Relaxed structures: TiO2

Films of TiO2 with (001) faces were cut to different thicknesses. Each has the bulk's composition, and bare surfaces. The in-plane lattice was held at the bulk's, and all atoms relaxed.

The (001) surface of TiO2 (Pbcn), 4.9 Å film, relaxed in PBEsol (VASP):
12
Lattice="4.541 0 0 0 5.4981 0 0 0 17.0915" pbc="T T F"
O 3.321 0.433 6.558
O 3.49 3.182 6.558
Ti 2.575 1.819 7.421
Ti 4.236 4.569 7.421
O 0.977 0.76 7.994
O 1.293 3.509 7.994
O 3.248 1.989 9.097
O 3.564 4.738 9.097
Ti 0.305 0.93 9.67
Ti 1.966 3.679 9.67
O 1.051 2.316 10.534
O 1.22 5.065 10.534

The (001) surface of TiO2 (Pbcn), 7.3 Å film, relaxed in PBEsol (VASP):
18
Lattice="4.541 0 0 0 5.4981 0 0 0 19.5344" pbc="T T F"
O 3.351 0.533 6.566
O 3.461 3.282 6.566
Ti 2.454 1.864 7.364
Ti 4.357 4.613 7.364
O 0.975 0.752 8.085
O 1.295 3.501 8.085
O 3.297 2.076 8.992
O 3.515 4.825 8.992
Ti 0 0.888 9.767
Ti 2.27 3.637 9.767
O 1.244 2.076 10.543
O 1.026 4.825 10.543
O 3.566 0.752 11.449
O 3.246 3.501 11.449
Ti 2.087 1.864 12.17
Ti 0.184 4.613 12.17
O 1.19 0.533 12.968
O 1.08 3.282 12.968

The (001) surface of TiO2 (Pbcn), 9.8 Å film, relaxed in PBEsol (VASP):
24
Lattice="4.541 0 0 0 5.4981 0 0 0 21.9773" pbc="T T F"
O 3.346 0.473 6.531
O 3.465 3.223 6.531
Ti 2.526 1.855 7.37
Ti 4.286 4.604 7.37
O 0.996 0.659 8.067
O 1.275 3.408 8.067
O 3.328 2.034 8.982
O 3.483 4.783 8.982
Ti 0.161 0.891 9.719
Ti 2.109 3.64 9.719
O 1.253 2.092 10.59
O 1.018 4.841 10.59
O 3.523 0.657 11.388
O 3.288 3.406 11.388
Ti 2.432 1.858 12.259
Ti 4.379 4.607 12.259
O 1.058 0.715 12.995
O 1.213 3.464 12.995
O 3.266 2.09 13.91
O 3.545 4.839 13.91
Ti 0.255 0.894 14.607
Ti 2.015 3.643 14.607
O 1.076 2.276 15.446
O 1.195 5.025 15.446
